Relaxed structures: RuRh2Pt6

One point defect at a time was put into RuRh2Pt6: Ru vacancy; Ru-on-Rh antisite; Pt vacancy (next to 6 Pt, 5 Rh and 1 Ru). The perfect cell has 36 atoms. Its lattice was held, and the atoms relaxed.

A neutral Ru vacancy in RuRh2Pt6 (C2/m), 36-atom cell, relaxed in r2SCAN:
{"group": "C2/m", "cell": {"a": 16.493, "b": 7.786, "c": 8.707, "beta": 108.5}, "sites": [["Pt", "4i", 0.0548, 0, 0.3309], ["Pt", "4i", 0.0554, 0.5, 0.3325], ["Pt", "4i", 0.1107, 0, 0.6699], ["Pt", "4i", 0.1123, 0.5, 0.6628], ["Pt", "4i", 0.1651, 0.5, 0.9997], ["Pt", "4i", 0.1658, 0, 0.0012], ["Pt", "8j", 0.0543, 0.2489, 0.8353], ["Pt", "8j", 0.1103, 0.248, 0.1635], ["Pt", "8j", 0.1665, 0.2487, 0.5007], ["Rh", "4i", 0.2215, 0, 0.3307], ["Rh", "4i", 0.2253, 0.5, 0.3355], ["Rh", "8j", 0.2239, 0.2498, 0.8358], ["Ru", "2b", 0, 0.5, 0], ["Ru", "4h", 0, 0.2491, 0.5]]}

A neutral Ru vacancy in RuRh2Pt6 (C2/m), 36-atom cell, relaxed in PBEsol:
{"group": "C2/m", "cell": {"a": 16.405, "b": 7.742, "c": 8.659, "beta": 108.48}, "sites": [["Pt", "4i", 0.0548, 0, 0.3311], ["Pt", "4i", 0.0553, 0.5, 0.3325], ["Pt", "4i", 0.1108, 0, 0.6695], ["Pt", "4i", 0.1122, 0.5, 0.6632], ["Pt", "4i", 0.1654, 0.5, 0.9999], ["Pt", "4i", 0.1659, 0, 0.0012], ["Pt", "8j", 0.0545, 0.2489, 0.8354], ["Pt", "8j", 0.1103, 0.248, 0.1638], ["Pt", "8j", 0.1666, 0.2489, 0.5008], ["Rh", "4i", 0.2216, 0, 0.331], ["Rh", "4i", 0.225, 0.5, 0.335], ["Rh", "8j", 0.2238, 0.2499, 0.8355], ["Ru", "2b", 0, 0.5, 0], ["Ru", "4h", 0, 0.2491, 0.5]]}

A neutral Ru-on-Rh antisite in RuRh2Pt6 (C2/m), 36-atom cell, relaxed in r2SCAN:
36
Lattice="0 -7.7856 0 8.7071 0 0.0023 -2.6181 3.8928 7.8201" pbc="T T T"
Ru 4.357 -5.839 0.003
Ru 8.703 -3.893 0.003
Ru 4.357 -1.947 0.003
Pt 6.973 -5.84 0.867
Pt 2.61 -3.893 0.859
Pt 6.973 -1.946 0.867
Pt 2.609 0 0.867
Pt 5.219 0 1.741
Pt 0.861 -5.849 1.752
Pt 5.209 -3.893 1.755
Pt 0.861 -1.937 1.752
Pt 3.479 -5.847 2.607
Pt -0.862 -3.893 2.618
Pt 3.479 -1.938 2.607
Pt -0.858 0 2.614
Rh 6.089 -5.843 3.502
Rh 1.737 -3.893 3.495
Rh 6.089 -1.943 3.502
Ru 1.737 0 3.507
Rh 4.353 -3.893 4.325
Rh 0.012 -1.928 4.319
Rh 4.333 0 4.316
Rh 0.012 1.928 4.319
Pt 6.956 -3.893 5.216
Pt 2.599 -1.936 5.203
Pt 6.952 0 5.221
Pt 2.599 1.936 5.203
Pt 0.881 -3.893 6.071
Pt 5.222 -1.942 6.075
Pt 0.888 0 6.068
Pt 5.222 1.942 6.075
Pt 3.473 -3.893 6.953
Pt -0.879 -1.947 6.959
Pt 3.478 0 6.975
Pt -0.879 1.947 6.959
Ru 6.083 -3.893 7.809

A neutral Ru-on-Rh antisite in RuRh2Pt6 (C2/m), 36-atom cell, relaxed in PBEsol:
36
Lattice="0 -7.7416 0 8.6595 0 0.003 -2.6033 3.8708 7.7786" pbc="T T T"
Ru 4.333 -5.806 0.003
Ru 8.656 -3.871 0.003
Ru 4.333 -1.936 0.003
Pt 6.935 -5.807 0.863
Pt 2.596 -3.871 0.856
Pt 6.935 -1.934 0.863
Pt 2.595 0 0.864
Pt 0.857 -5.814 1.742
Pt 5.182 -3.871 1.744
Pt 0.857 -1.927 1.742
Pt 5.19 0 1.734
Pt 3.461 -5.814 2.596
Pt -0.857 -3.871 2.604
Pt 3.461 -1.928 2.596
Pt -0.853 0 2.601
Rh 6.056 -5.809 3.481
Rh 1.727 -3.871 3.475
Rh 6.056 -1.932 3.481
Ru 1.727 0 3.486
Rh 4.329 -3.871 4.304
Rh 0.011 -1.92 4.298
Rh 4.312 0 4.296
Rh 0.011 1.92 4.298
Pt 6.918 -3.871 5.186
Pt 2.585 -1.926 5.175
Pt 6.915 0 5.191
Pt 2.585 1.926 5.175
Pt 0.875 -3.871 6.04
Pt 5.195 -1.931 6.044
Pt 0.882 0 6.037
Pt 5.195 1.931 6.044
Pt 3.455 -3.871 6.917
Pt -0.873 -1.936 6.922
Pt 3.459 0 6.936
Pt -0.873 1.936 6.922
Ru 6.051 -3.871 7.771

A neutral Pt vacancy (next to 6 Pt, 5 Rh and 1 Ru) in RuRh2Pt6 (C2/m), 36-atom cell, relaxed in r2SCAN:
35
Lattice="0 -7.7856 0 8.7071 0 0.0023 -2.6181 3.8928 7.8201" pbc="T T T"
Ru 4.362 -5.85 0.001
Ru -0.008 -3.893 0.039
Ru 4.362 -1.936 0.001
Ru 8.695 0 0.014
Pt 6.988 -5.884 0.908
Pt 2.623 -3.893 0.857
Pt 6.988 -1.902 0.908
Pt 2.59 0 0.864
Pt 5.223 -3.893 1.739
Pt 0.803 -5.905 1.776
Pt 0.803 -1.88 1.776
Pt 5.273 0 1.787
Pt 3.482 -5.85 2.591
Pt -0.869 -3.893 2.615
Pt 3.482 -1.936 2.591
Rh 6.12 -5.864 3.489
Rh 1.72 -3.893 3.479
Rh 6.12 -1.922 3.489
Rh 1.68 0 3.483
Rh 4.336 -3.893 4.325
Rh -0.02 -1.911 4.293
Rh 4.381 0 4.314
Rh -0.02 1.911 4.293
Pt 6.98 0 5.144
Pt 6.961 -3.893 5.212
Pt 2.608 -1.955 5.196
Pt 2.608 1.955 5.196
Pt 0.879 0 6.049
Pt 0.886 -3.893 6.088
Pt 5.237 -1.931 6.084
Pt 5.237 1.931 6.084
Pt 3.473 0 6.948
Pt 3.494 -3.893 6.99
Pt -0.885 -1.934 6.965
Pt -0.885 1.934 6.965

A neutral Pt vacancy (next to 6 Pt, 5 Rh and 1 Ru) in RuRh2Pt6 (C2/m), 36-atom cell, relaxed in PBEsol:
35
Lattice="0 -7.7416 0 8.6595 0 0.003 -2.6033 3.8708 7.7786" pbc="T T T"
Ru 4.336 -5.816 0.002
Ru -0.007 -3.871 0.033
Ru 4.336 -1.926 0.002
Ru 8.651 0 0.015
Pt 6.949 -5.849 0.901
Pt 2.606 -3.871 0.856
Pt 6.949 -1.893 0.901
Pt 2.579 0 0.861
Pt 5.195 -3.871 1.731
Pt 0.804 -5.868 1.765
Pt 0.804 -1.873 1.765
Pt 5.241 0 1.774
Pt 3.464 -5.816 2.582
Pt -0.862 -3.871 2.601
Pt 3.464 -1.926 2.582
Rh 6.083 -5.827 3.469
Rh 1.713 -3.871 3.461
Rh 6.083 -1.914 3.469
Rh 1.678 0 3.465
Rh 4.318 -3.871 4.304
Rh -0.018 -1.904 4.275
Rh 4.353 0 4.294
Rh -0.018 1.904 4.275
Pt 6.941 0 5.115
Pt 6.921 -3.871 5.185
Pt 2.593 -1.943 5.17
Pt 2.593 1.943 5.17
Pt 0.873 0 6.021
Pt 0.878 -3.871 6.052
Pt 5.208 -1.921 6.052
Pt 5.208 1.921 6.052
Pt 3.472 -3.871 6.95
Pt -0.88 -1.923 6.927
Pt 3.455 0 6.913
Pt -0.88 1.923 6.927
